Relaxed structures: FeNbO4

In FeNbO4, every Nb atom was replaced by V or Ta. Each began in the structure of FeNbO4, and the atoms and the lattice relaxed within its symmetry.

FeNbO4 (F222), spin-polarized, relaxed in r2SCAN:
{"group": "F222", "cell": {"a": 5.453, "b": 5.454, "c": 9.917}, "sites": [["Fe", "4a", 0, 0, 0], ["Nb", "4c", 0.25, 0.25, 0.25], ["O", "8g", 0, 0, 0.2121], ["O", "8h", 0.25, 0.25, 0.0488]]}

FeNbO4 (F222), spin-polarized, relaxed in r2SCAN+rVV10:
{"group": "F222", "cell": {"a": 5.449, "b": 5.45, "c": 9.858}, "sites": [["Fe", "4a", 0, 0, 0], ["Nb", "4c", 0.25, 0.25, 0.25], ["O", "8g", 0, 0, 0.2125], ["O", "8h", 0.25, 0.25, 0.0478]]}

FeNbO4 (started in F222), spin-polarized, relaxed in HSE06:
{"group": "I-4m2", "cell": {"a": 3.846, "c": 9.937}, "sites": [["Fe", "2a", 0, 0, 0], ["Nb", "2d", 0, 0.5, 0.75], ["O", "4e", 0, 0, 0.2119], ["O", "4f", 0, 0.5, 0.5509]]}

FeVO4 (F222), spin-polarized, unstable to distortion according to a learned potential, relaxed in r2SCAN:
{"group": "F222", "cell": {"a": 5.224, "b": 5.225, "c": 9.603}, "sites": [["Fe", "4a", 0, 0, 0], ["O", "8g", 0, 0, 0.2215], ["O", "8h", 0.25, 0.25, 0.0556], ["V", "4c", 0.25, 0.25, 0.25]]}

FeVO4 (F222), spin-polarized, unstable to distortion according to a learned potential, relaxed in PBEsol:
{"group": "F222", "cell": {"a": 5.161, "b": 5.164, "c": 9.574}, "sites": [["Fe", "4a", 0, 0, 0], ["O", "8g", 0, 0, 0.2187], ["O", "8h", 0.25, 0.25, 0.0518], ["V", "4c", 0.25, 0.25, 0.25]]}

FeVO4 (F222), spin-polarized, unstable to distortion according to a learned potential, relaxed in r2SCAN+rVV10:
{"group": "F222", "cell": {"a": 5.219, "b": 5.22, "c": 9.538}, "sites": [["Fe", "4a", 0, 0, 0], ["O", "8g", 0, 0, 0.2221], ["O", "8h", 0.25, 0.25, 0.0545], ["V", "4c", 0.25, 0.25, 0.25]]}

FeVO4 (started in F222), spin-polarized, unstable to distortion according to a learned potential, relaxed in HSE06:
{"group": "I-4m2", "cell": {"a": 3.685, "c": 9.657}, "sites": [["Fe", "2a", 0, 0, 0], ["O", "4e", 0, 0, 0.2214], ["O", "4f", 0, 0.5, 0.5595], ["V", "2d", 0, 0.5, 0.75]]}

FeTaO4 (F222), spin-polarized, relaxed in r2SCAN:
{"group": "F222", "cell": {"a": 5.453, "b": 5.454, "c": 9.924}, "sites": [["Fe", "4a", 0, 0, 0], ["O", "8g", 0, 0, 0.2133], ["O", "8h", 0.25, 0.25, 0.0492], ["Ta", "4c", 0.25, 0.25, 0.25]]}

FeTaO4 (F222), spin-polarized, relaxed in r2SCAN+rVV10:
{"group": "F222", "cell": {"a": 5.448, "b": 5.449, "c": 9.86}, "sites": [["Fe", "4a", 0, 0, 0], ["O", "8g", 0, 0, 0.2137], ["O", "8h", 0.25, 0.25, 0.0481], ["Ta", "4c", 0.25, 0.25, 0.25]]}

FeTaO4 (started in F222), spin-polarized, relaxed in HSE06:
{"group": "I-4m2", "cell": {"a": 3.853, "c": 9.959}, "sites": [["Fe", "2a", 0, 0, 0], ["O", "4e", 0, 0, 0.2123], ["O", "4f", 0, 0.5, 0.5508], ["Ta", "2d", 0, 0.5, 0.75]]}

FeVO4 (F222), held on the lattice of FeNbO4, spin-polarized, relaxed in r2SCAN:
{"group": "F222", "cell": {"a": 5.453, "b": 5.454, "c": 9.917}, "sites": [["Fe", "4a", 0, 0, 0], ["O", "8g", 0, 0, 0.2172], ["O", "8h", 0.25, 0.25, 0.0615], ["V", "4c", 0.25, 0.25, 0.25]]}

FeVO4 (F222), held on the lattice of FeNbO4, spin-polarized, relaxed in PBEsol:
{"group": "F222", "cell": {"a": 5.417, "b": 5.419, "c": 9.912}, "sites": [["Fe", "4a", 0, 0, 0], ["O", "8g", 0, 0, 0.2169], ["O", "8h", 0.25, 0.25, 0.0599], ["V", "4c", 0.25, 0.25, 0.25]]}

FeVO4 (F222), held on the lattice of FeNbO4, spin-polarized, relaxed in r2SCAN+rVV10:
{"group": "F222", "cell": {"a": 5.449, "b": 5.45, "c": 9.856}, "sites": [["Fe", "4a", 0, 0, 0], ["O", "8g", 0, 0, 0.2176], ["O", "8h", 0.25, 0.25, 0.0605], ["V", "4c", 0.25, 0.25, 0.25]]}

FeVO4 (started in F222), held on the lattice of FeNbO4, spin-polarized, relaxed in HSE06:
{"group": "I-4m2", "cell": {"a": 3.846, "c": 9.937}, "sites": [["Fe", "2a", 0, 0, 0], ["O", "4e", 0, 0, 0.2164], ["O", "4f", 0, 0.5, 0.5644], ["V", "2d", 0, 0.5, 0.75]]}
